Relaxed structures: Li4Ca2MgSi2N6

In Li4Ca2MgSi2N6, one Si atom in 4 was replaced by In or Bi. All runs used one cell of 30 atoms, in which the atoms and the lattice relaxed.

Li4Ca2MgSi2N6 (C2/m), relaxed in r2SCAN:
{"group": "C2/m", "cell": {"a": 5.876, "b": 9.773, "c": 5.597, "beta": 94.87}, "sites": [["Ca", "4g", 0, 0.3221, 0], ["Li", "8j", 0.1611, 0.1712, 0.6244], ["Mg", "2a", 0, 0, 0], ["N", "4i", 0.1221, 0.5, 0.3127], ["N", "8j", 0.1776, 0.1442, 0.2521], ["Si", "4i", 0.1787, 0.5, 0.6326]]}

In substituting for Si in Li4Ca2MgSi2N6 (C2/m), 1 in 4, spin-polarized, relaxed in r2SCAN:
30
Lattice="5.9679 0 0.0902 -2.5801 -5.0114 -5.6855 -2.5801 5.0114 -5.6855" pbc="T T T"
Mg 0.493 0 -11.066
N -1.19 0 -9.567
In -3.39 0 -9.254
Li -0.323 -1.846 -9.169
Li -0.323 1.846 -9.169
Li 1.461 -1.914 -7.822
Si -1.156 0 -7.75
Li 1.461 1.914 -7.822
N -2.888 0 -7.233
N 2.368 -3.598 -7.056
N -0.423 -1.429 -7.077
N -0.423 1.429 -7.077
N 2.368 3.598 -7.056
Ca -2.595 -1.75 -5.724
Ca -2.595 1.75 -5.724
Ca 0.379 -3.187 -5.65
Mg 0.439 0 -5.6
Ca 0.379 3.187 -5.65
N -1.744 -3.331 -4.351
N -1.744 3.331 -4.351
N 1.355 -1.401 -4.185
N 1.355 1.401 -4.185
N 3.982 0 -3.822
Li -0.73 -1.629 -3.591
Li -0.73 1.629 -3.591
Si 2.191 0 -3.543
Li 1.021 -1.56 -2.046
Si 4.158 0 -2.021
Li 1.021 1.56 -2.046
N 2.374 0 -1.747

In substituting for Si in Li4Ca2MgSi2N6 (C2/m), 1 in 4, spin-polarized, relaxed in PBEsol:
30
Lattice="5.9308 0 0.1109 -2.5837 -4.9922 -5.6894 -2.5837 4.9922 -5.6894" pbc="T T T"
Mg 0.472 0 -11.081
N -1.221 0 -9.557
In -3.411 0 -9.261
Li -0.348 -1.834 -9.158
Li -0.348 1.834 -9.158
Li 1.447 -1.889 -7.794
Li 1.447 1.889 -7.794
Si -1.207 0 -7.732
N -2.962 0 -7.22
N -0.457 -1.437 -7.068
N -0.457 1.437 -7.068
N 2.33 -3.577 -7.036
N 2.33 3.577 -7.036
Ca -2.592 -1.735 -5.726
Mg 0.488 0 -5.665
Ca -2.592 1.735 -5.726
Ca 0.355 -3.174 -5.641
Ca 0.355 3.174 -5.641
N -1.746 -3.309 -4.364
N -1.746 3.309 -4.364
N 1.327 -1.405 -4.18
N 1.327 1.405 -4.18
N 3.939 0 -3.802
Li -0.729 -1.605 -3.605
Li -0.729 1.605 -3.605
Si 2.153 0 -3.524
Li 1.013 -1.589 -2.031
Si 4.118 0 -1.998
Li 1.013 1.589 -2.031
N 2.331 0 -1.718

Bi substituting for Si in Li4Ca2MgSi2N6 (C2/m), 1 in 4, spin-polarized, relaxed in r2SCAN:
30
Lattice="6.0806 0 0.0766 -2.6156 -5.0541 -5.6719 -2.6156 5.0541 -5.6719" pbc="T T T"
Mg 0.428 0 -11.078
Bi -3.308 0 -9.484
N -0.977 0 -9.493
Li -0.288 -1.919 -9.107
Li -0.288 1.919 -9.107
Li 1.552 -1.778 -7.775
Li 1.552 1.778 -7.775
Si -1.117 0 -7.712
N -2.932 0 -7.371
N 2.403 -3.634 -7.043
N -0.425 -1.423 -7.007
N -0.425 1.423 -7.007
N 2.403 3.634 -7.043
Ca 0.435 -3.107 -5.72
Ca -2.629 -1.746 -5.745
Ca -2.629 1.746 -5.745
Ca 0.435 3.107 -5.72
Mg 0.383 0 -5.5
N -1.815 -3.294 -4.273
N -1.815 3.294 -4.273
N 1.399 -1.405 -4.184
N 1.399 1.405 -4.184
N 4.046 0 -3.833
Si 2.244 0 -3.554
Li -0.809 -1.659 -3.548
Li -0.809 1.659 -3.548
Li 1.014 -1.514 -2.057
Li 1.014 1.514 -2.057
Si 4.215 0 -2.025
N 2.43 0 -1.754

Bi substituting for Si in Li4Ca2MgSi2N6 (C2/m), 1 in 4, spin-polarized, relaxed in PBEsol:
30
Lattice="6.0503 0 0.092 -2.6169 -5.0351 -5.674 -2.6169 5.0351 -5.674" pbc="T T T"
Mg 0.411 0 -11.084
Bi -3.325 0 -9.467
N -1.002 0 -9.496
Li -0.312 -1.911 -9.111
Li -0.312 1.911 -9.111
Li 1.525 -1.793 -7.762
Li 1.525 1.793 -7.762
Si -1.135 0 -7.709
N -2.952 0 -7.348
N 2.375 -3.61 -7.028
N -0.443 -1.432 -7.005
N -0.443 1.432 -7.005
N 2.375 3.61 -7.028
Ca 0.415 -3.101 -5.71
Ca -2.633 -1.735 -5.74
Ca -2.633 1.735 -5.74
Ca 0.415 3.101 -5.71
Mg 0.38 0 -5.514
N -1.811 -3.269 -4.285
N -1.811 3.269 -4.285
N 1.371 -1.409 -4.179
N 1.371 1.409 -4.179
N 4.018 0 -3.824
Li -0.791 -1.642 -3.56
Li -0.791 1.642 -3.56
Si 2.215 0 -3.542
Li 1.007 -1.53 -2.038
Si 4.188 0 -2.01
Li 1.007 1.53 -2.038
N 2.4 0 -1.733
